Relaxed structures: In5N2P3

Films of In5N2P3 with (100) faces were cut to different thicknesses. Each has the bulk's composition, and bare surfaces. Indices refer to the conventional cell of the ordered crystal (Imm2). The in-plane lattice was held at the bulk's, and all atoms relaxed.

The (100) surface of In5N2P3 (Imm2), 3.9 Å film, relaxed in PBEsol (VASP):
20
Lattice="5.4229 0 0 0 19.7986 0 0 0 14.9417" pbc="T T F"
P 3.862 7.792 5.78
P 3.862 12.006 5.78
P 3.912 0 6.36
In 2.912 9.899 6.772
N 3.798 3.927 7.017
In 2.907 5.795 6.966
In 2.907 14.003 6.966
N 3.798 15.872 7.017
In 2.967 2.074 7.451
In 0.256 7.826 7.491
In 0.256 11.973 7.491
In 2.967 17.725 7.451
N 1.087 5.973 7.925
N 1.087 13.826 7.925
In 0.196 4.104 7.976
In 0.196 15.695 7.976
In 0.201 0 8.17
P 1.201 9.899 8.582
P 1.151 2.107 9.162
P 1.151 17.692 9.162

The (100) surface of In5N2P3 (Imm2), 5.8 Å film, relaxed in PBEsol (VASP):
30
Lattice="5.4229 0 0 0 19.7986 0 0 0 16.8835" pbc="T T F"
P 4.222 0 6.042
P 4.122 7.706 6.125
P 4.122 12.092 6.125
In 3.06 2.139 6.69
N 3.872 4.053 6.694
In 3.038 9.899 6.69
N 3.872 15.746 6.694
In 3.06 17.66 6.69
In 2.692 5.772 6.856
In 2.692 14.027 6.856
In 5.217 0 8.442
P 1.202 2.08 8.442
In 5.181 4.166 8.442
N 1.165 5.865 8.442
In 5.327 7.662 8.442
P 1.204 9.899 8.442
In 5.327 12.137 8.442
N 1.165 13.934 8.442
In 5.181 15.633 8.442
P 1.202 17.719 8.442
In 2.692 5.772 10.028
In 2.692 14.027 10.028
In 3.06 2.139 10.193
N 3.872 4.053 10.19
In 3.038 9.899 10.194
N 3.872 15.746 10.19
In 3.06 17.66 10.193
P 4.222 0 10.841
P 4.122 7.706 10.759
P 4.122 12.092 10.759

The (100) surface of In5N2P3 (Imm2), 7.8 Å film, relaxed in PBEsol (VASP):
40
Lattice="5.4229 0 0 0 19.7986 0 0 0 18.8252" pbc="T T F"
P 4.1 7.656 5.977
P 4.1 12.143 5.977
P 4.236 0 6.081
In 3.148 9.899 6.642
N 3.883 4.041 6.828
N 3.883 15.758 6.828
In 3.102 2.115 6.86
In 3.102 17.684 6.86
In 2.731 5.779 6.955
In 2.731 14.019 6.955
In 0.02 7.656 8.171
In 0.02 12.143 8.171
P 1.248 9.899 8.274
In 5.335 0 8.403
In 5.198 4.17 8.488
N 1.201 5.842 8.461
N 1.201 13.957 8.461
In 5.198 15.629 8.488
P 1.253 2.114 8.554
P 1.253 17.685 8.554
In 2.486 5.73 10.338
P 3.964 7.785 10.272
P 3.964 12.013 10.272
In 2.486 14.069 10.338
N 3.912 4.057 10.364
In 2.623 9.899 10.422
N 3.912 15.741 10.364
P 3.959 0 10.551
In 2.731 2.244 10.654
In 2.731 17.555 10.654
In 0.02 4.12 11.871
In 0.02 15.679 11.871
N 1.172 5.858 11.997
In 0.39 7.785 11.965
In 0.39 12.014 11.965
N 1.172 13.94 11.997
In 0.437 0 12.183
P 1.525 9.899 12.745
P 1.388 2.244 12.848
P 1.388 17.555 12.848
